Computed properties of Hf3ZrS5Se3 (P3m1)

The starting structure is that of HfS2 (P-3m1), with 1/4 of the Hf replaced by Zr and 3/8 of the S replaced by Se in one ordered arrangement.

VASP relaxed the cell in r2SCAN+D3(BJ), with PBE PAW potentials (S, Se, Zr_sv, Hf_pv), a 450 eV cutoff, Gaussian smearing of 0.1 eV. That geometry also served for G0W0@r2SCAN (VASP).

Computing times, on virtual CPUs of a shared Intel Xeon server
Method | k-points | One run
r2SCAN+D3(BJ) (VASP) | 11×11×2 | not given
r2SCAN+D3(BJ) (GPAW) | 11×11×2 | 6.8 min on 8 CPUs
r2SCAN (VASP) | 11×11×2 | not given
TM (VASP) | 11×11×2 | not given
HSE06+D3(BJ) (VASP) | 6×6×1 | not given
HSE03 (VASP) | 6×6×1 | not given
G0W0@r2SCAN (VASP) | 6×6×1 | not given
evGW0@r2SCAN (VASP) | 4×4×1 | not given
One run is the wall time to compute the 12-atom cell from scratch, at fixed geometry with those k-points, plus any analysis of its bands, orbitals and charges, which differs between methods.

The G0W0@r2SCAN gap is rough, as its basis and k-mesh aren't fully converged. The formation energy's elemental references include the S8 molecule.

The crystal is trigonal (P3m1). Its primitive cell in POSCAR format:
Hf3ZrS5Se3
1.0
3.6743 0 0
-1.8372 3.1821 0
0 0 23.947
S Se Zr Hf
5 3 1 3
Direct
0.6667 0.3333 0.4463
0.6667 0.3333 0.6896
0.3333 0.6667 0.5639
0.6667 0.3333 0.9328
0.3333 0.6667 0.8073
0.6667 0.3333 0.1852
0.3333 0.6667 0.0577
0.3333 0.6667 0.3202
0 0 0.2527
0 0 0.9907
0 0 0.5051
0 0 0.7484

Band gap (eV): r2SCAN+D3(BJ) gives 0.44, G0W0@r2SCAN gives 0.95
Formation energy (eV/atom): r2SCAN+D3(BJ) gives −1.767
Volume per atom (Å³): r2SCAN+D3(BJ) gives 23.33
Harmonic-mean electron mass (m_e): r2SCAN+D3(BJ) gives 0.491

In r2SCAN+D3(BJ) the gap is indirect; the valence edge is mainly Se p; the conduction edge is mainly Zr d. The self-consistent evGW0@r2SCAN in the program VASP gives a band gap of 0.94 eV. Local-orbital LDA in the program GPAW disagrees on the band gap, giving 0.00 eV. Rev-vdW-DF2 in the program VASP disagrees on the band gap, giving 0.03 eV.

At 0 K, the machine-learned potential PET-OMAD-S+D3(BJ) finds no imaginary vibration in a supercell of 48 atoms.